Computed properties of LaAu2GaO4 (C2/m)

This crystal was modelled from LaCu2AlO4 (C2/m; itself made from CuAlO2 by substitution) by replacing Cu by Au, then replacing Al by Ga.

Method
Structure relaxed by HSE06 in the program VASP. Also run on that structure: RPA@r2SCAN (VASP). Relaxed separately: r2SCAN (VASP).

Computing times, on virtual CPUs of a shared AMD EPYC server
Method | k-points | One run
HSE06 (VASP) | 4×2×4 | 6.5 min on 16 CPUs
r2SCAN (VASP) | 8×5×8 | 5.9 min on 4 CPUs
r2SCAN+rVV10 (VASP) | 8×5×8 | 10 min on 2 CPUs
G0W0@r2SCAN (VASP) | 4×2×4 | 13 min on 16 CPUs
RPA@r2SCAN (VASP) | n/a | 89 min on 16 CPUs
One run is the wall time to compute the 8-atom cell from scratch, at fixed geometry with those k-points, plus any analysis of its bands, orbitals and charges, which differs between methods. Semilocal runs correct the energies, forces and stresses of HSE06 (VASP) for a coarse k-mesh, and a single run's time leaves them out. The RPA's time for a cell covers about twenty starts of its program, on the primitive cell and several k-meshes, which count as one run.

A machine-learned potential finds that this structure, once disturbed, distorts and gains at least 63 meV per atom. The RPA's numerical error is about 5 meV per atom in a crystal with a clear gap and 15 in one without, or at times three times that, so it doesn't resolve smaller differences. The HSE06 k-mesh is coarse, which can put its gap about 0.1 eV off.

Structure
The crystal is monoclinic (C2/m). Its primitive cell in JSON:
{"lattice_angstrom": [[0.0, 3.471, 0.0], [-0.8032, 0.0, 5.9636], [6.0527, -1.7355, -0.0602]], "species": ["O", "O", "O", "O", "Ga", "Au", "Au", "La"], "fractional": [[0.0793, 0.245, 0.1586], [0.9207, 0.755, 0.8414], [0.5832, 0.6559, 0.1664], [0.4168, 0.3441, 0.8336], [0.0, 0.5, 0.0], [0.7508, 0.7132, 0.5015], [0.2492, 0.2868, 0.4985], [0.5, 0.0, 0.0]]}

Properties
Property | HSE06 | r2SCAN | RPA@r2SCAN
Band gap (eV) | 2.07 | 1.33 | n/a
Formation energy (eV/atom) | −1.628 | −1.747 | −1.649
Volume per atom (Å³) | 15.64 | 15.62 | n/a
Harmonic-mean electron mass (m_e) | n/a | 0.333 | n/a

In HSE06 the gap is indirect.

Stability
At 0 K, the machine-learned potential SevenNet-l3i5 finds it unstable, with imaginary vibration at the zone centre (down to 26i cm⁻¹).